DyAgSe2 (R-3m)

This crystal was built from DyTlSe2 (R-3m) by replacing Tl by Ag.

Structure relaxed by PBEsol in our DFT code. Also run on that structure: the hybrid HSE06 (our DFT code) and AM05+U (VASP; U = 6 eV on Dy f).

Computing times, on virtual CPUs of a shared AMD EPYC server
Method | k-points | One run
PBEsol (our DFT code) | 10×10×10 | 1.8 min on 2 CPUs
AM05+U (VASP) | 10×10×10 | not given
HISS (our DFT code) | 5×5×5 | 4.6 min on 2 CPUs
HSE06 (our DFT code) | 8×8×8 | 3 min on 12 CPUs
One run is the wall time to compute the 4-atom cell from scratch, at fixed geometry with those k-points, plus any analysis of its bands, orbitals and charges, which differs between methods.

The cell's proportions changed by 23% as it relaxed. A machine-learned potential finds that this structure, once disturbed, distorts and gains at least 35 meV per atom. PBEsol: Without U the 4f levels lie too near the Fermi level. HSE06: An open 4f shell can settle in one of several states, which need not be the lowest. AM05+U: An open 4f shell can settle in one of several states. HSE06 tends to make a metal's bands too wide and its moments too large, so a GGA is often nearer to measurement. The density of states is a broadened average over interpolated bands, and can be 20% or more from the value at the Fermi level itself. Bulk DyAgSe2 was computed with parallel spins. At its relaxed geometry under PBEsol, the lower of two antiparallel starts ends within 15 meV per magnetic atom, so the true order is left open. A review of the runs doubts the spin moment per atom, band gap and density of states from AM05+U (VASP), as the run may have ended in a false, metastable or unconverged electronic or spin state.

The crystal is trigonal (R-3m). Its primitive cell in JSON:
{"lattice_angstrom": [[2.0654, 3.5774, 0.0], [-2.0654, 3.5774, 0.0], [0.0, -2.3849, 6.1629]], "species": ["Se", "Se", "Dy", "Ag"], "fractional": [[0.2512, 0.2512, 0.7536], [0.7488, 0.7488, 0.2464], [0.5, 0.5, 0.5], [0.0, 0.0, 0.0]]}

Method | Formation energy (eV/atom) | Spin moment per atom (μB) | Volume per atom (Å³) | Density of states at E_F (states/eV per atom)
PBEsol | −1.141 | 1.24 | 22.77 | 1.58
HSE06 | n/a | 1.25 | n/a | 0.71
AM05+U | n/a | 1.21 | n/a | 1.42

It has no band gap in PBEsol, and the states at the Fermi level are mainly Dy f. It has none in HSE06 either. The machine-learned potential MACE-MPA-0 disagrees on the volume per atom, giving 24.71 Å³.

At 0 K, the machine-learned potential MACE-MPA-0 finds no imaginary vibration in a supercell of 32 atoms.